Relaxed structures: Ca2H2ClBr

Biaxial strain was applied to Ca2H2ClBr in the (001) plane. Positive strain is tensile. The atoms and the rest of the lattice relaxed, so that the only stress is the imposed one.

Ca2H2ClBr (P4mm), -1% biaxial strain in the (001) plane, relaxed in PBE+D3(BJ) (VASP):
{"group": "P4mm", "cell": {"a": 3.768, "c": 7.397}, "sites": [["Br", "1a", 0, 0, 0.6492], ["Ca", "1a", 0, 0, 0.185], ["Ca", "1b", 0.5, 0.5, 0.8338], ["Cl", "1b", 0.5, 0.5, 0.3249], ["H", "2c", 0, 0.5, 0.0035]]}

Ca2H2ClBr (P4mm), -2% biaxial strain in the (001) plane, relaxed in PBE+D3(BJ) (VASP):
{"group": "P4mm", "cell": {"a": 3.73, "c": 7.538}, "sites": [["Br", "1a", 0, 0, 0.6512], ["Ca", "1a", 0, 0, 0.1824], ["Ca", "1b", 0.5, 0.5, 0.8352], ["Cl", "1b", 0.5, 0.5, 0.3237], ["H", "2c", 0, 0.5, 0.0038]]}

Ca2H2ClBr (P4mm), -3% biaxial strain in the (001) plane, relaxed in PBE+D3(BJ) (VASP):
{"group": "P4mm", "cell": {"a": 3.692, "c": 7.683}, "sites": [["Br", "1a", 0, 0, 0.6533], ["Ca", "1a", 0, 0, 0.1798], ["Ca", "1b", 0.5, 0.5, 0.8365], ["Cl", "1b", 0.5, 0.5, 0.3225], ["H", "2c", 0, 0.5, 0.0039]]}

Ca2H2ClBr (P4mm), -3% biaxial strain in the (001) plane, other dimensions held, relaxed in PBE+D3(BJ) (VASP):
{"group": "P4mm", "cell": {"a": 3.692, "c": 7.261}, "sites": [["Br", "1a", 0, 0, 0.6449], ["Ca", "1a", 0, 0, 0.1873], ["Ca", "1b", 0.5, 0.5, 0.831], ["Cl", "1b", 0.5, 0.5, 0.3296], ["H", "2c", 0, 0.5, 0.0036]]}
